Relaxed structures: NbSn2

Films of NbSn2 with (001) faces were cut to different thicknesses. Each has the bulk's composition, and bare surfaces. The in-plane lattice was held at the bulk's, and all atoms relaxed.

NbSn2 (I4/mmm), relaxed in r2SCAN+D3(BJ)-ATM:
{"group": "I4/mmm", "cell": {"a": 3.642, "c": 9.268}, "sites": [["Nb", "2a", 0, 0, 0], ["Sn", "4e", 0, 0, 0.3395]]}

The (001) surface of NbSn2 (I4/mmm), 4.6 Å film, relaxed in r2SCAN:
3
Lattice="3.6573 0 0 0 3.6573 0 0 0 15.9709" pbc="T T F"
Sn 0 0 6.536
Nb 1.829 1.829 7.985
Sn 0 0 9.435

The (001) surface of NbSn2 (I4/mmm), 4.6 Å film, relaxed in PBEsol:
3
Lattice="3.6256 0 0 0 3.6256 0 0 0 15.9709" pbc="T T F"
Sn 0 0 6.538
Nb 1.813 1.813 7.985
Sn 0 0 9.433

The (001) surface of NbSn2 (I4/mmm), 4.6 Å film, relaxed in r2SCAN+D3(BJ)-ATM:
3
Lattice="3.6421 0 0 0 3.6421 0 0 0 15.9709" pbc="T T F"
Sn 0 0 6.534
Nb 1.821 1.821 7.985
Sn 0 0 9.437

The (001) surface of NbSn2 (I4/mmm), 9.3 Å film, relaxed in r2SCAN:
6
Lattice="3.6573 0 0 0 3.6573 0 0 0 20.606" pbc="T T F"
Sn 0 0 6.581
Nb 1.829 1.829 7.992
Sn 0 0 9.487
Sn 1.829 1.829 11.119
Nb 0 0 12.614
Sn 1.829 1.829 14.025

The (001) surface of NbSn2 (I4/mmm), 9.3 Å film, relaxed in PBEsol:
6
Lattice="3.6256 0 0 0 3.6256 0 0 0 20.606" pbc="T T F"
Sn 0 0 6.591
Nb 1.813 1.813 8
Sn 0 0 9.487
Sn 1.813 1.813 11.119
Nb 0 0 12.606
Sn 1.813 1.813 14.015

The (001) surface of NbSn2 (I4/mmm), 9.3 Å film, relaxed in r2SCAN+D3(BJ)-ATM:
6
Lattice="3.6421 0 0 0 3.6421 0 0 0 20.606" pbc="T T F"
Sn 0 0 6.581
Nb 1.821 1.821 8
Sn 0 0 9.488
Sn 1.821 1.821 11.118
Nb 0 0 12.606
Sn 1.821 1.821 14.025

The (001) surface of NbSn2 (I4/mmm), 13.9 Å film, relaxed in r2SCAN:
9
Lattice="3.6573 0 0 0 3.6573 0 0 0 25.241" pbc="T T F"
Sn 0 0 6.582
Nb 1.829 1.829 7.989
Sn 0 0 9.487
Sn 1.829 1.829 11.133
Nb 0 0 12.62
Sn 1.829 1.829 14.108
Sn 0 0 15.754
Nb 1.829 1.829 17.252
Sn 0 0 18.659

The (001) surface of NbSn2 (I4/mmm), 13.9 Å film, relaxed in PBEsol:
9
Lattice="3.6256 0 0 0 3.6256 0 0 0 25.241" pbc="T T F"
Sn 0 0 6.599
Nb 1.813 1.813 8.006
Sn 0 0 9.497
Sn 1.813 1.813 11.141
Nb 0 0 12.62
Sn 1.813 1.813 14.1
Sn 0 0 15.744
Nb 1.813 1.813 17.235
Sn 0 0 18.642

The (001) surface of NbSn2 (I4/mmm), 13.9 Å film, relaxed in r2SCAN+D3(BJ)-ATM:
9
Lattice="3.6421 0 0 0 3.6421 0 0 0 25.241" pbc="T T F"
Sn 0 0 6.592
Nb 1.821 1.821 8.005
Sn 0 0 9.497
Sn 1.821 1.821 11.137
Nb 0 0 12.62
Sn 1.821 1.821 14.104
Sn 0 0 15.744
Nb 1.821 1.821 17.236
Sn 0 0 18.649

The (001) surface of NbSn2 (I4/mmm), 18.5 Å film, relaxed in r2SCAN:
12
Lattice="3.6573 0 0 0 3.6573 0 0 0 29.876" pbc="T T F"
Sn 0 0 6.581
Nb 1.829 1.829 7.98
Sn 0 0 9.485
Sn 1.829 1.829 11.131
Nb 0 0 12.61
Sn 1.829 1.829 14.108
Sn 0 0 15.768
Nb 1.829 1.829 17.266
Sn 0 0 18.745
Sn 1.829 1.829 20.391
Nb 0 0 21.896
Sn 1.829 1.829 23.295

The (001) surface of NbSn2 (I4/mmm), 18.5 Å film, relaxed in PBEsol:
12
Lattice="3.6256 0 0 0 3.6256 0 0 0 29.876" pbc="T T F"
Sn 0 0 6.606
Nb 1.813 1.813 8.005
Sn 0 0 9.503
Sn 1.813 1.813 11.147
Nb 0 0 12.618
Sn 1.813 1.813 14.11
Sn 0 0 15.766
Nb 1.813 1.813 17.258
Sn 0 0 18.729
Sn 1.813 1.813 20.373
Nb 0 0 21.871
Sn 1.813 1.813 23.27

The (001) surface of NbSn2 (I4/mmm), 18.5 Å film, relaxed in r2SCAN+D3(BJ)-ATM:
12
Lattice="3.6421 0 0 0 3.6421 0 0 0 29.876" pbc="T T F"
Sn 0 0 6.599
Nb 1.821 1.821 8.005
Sn 0 0 9.503
Sn 1.821 1.821 11.144
Nb 0 0 12.619
Sn 1.821 1.821 14.113
Sn 0 0 15.763
Nb 1.821 1.821 17.257
Sn 0 0 18.732
Sn 1.821 1.821 20.373
Nb 0 0 21.871
Sn 1.821 1.821 23.277
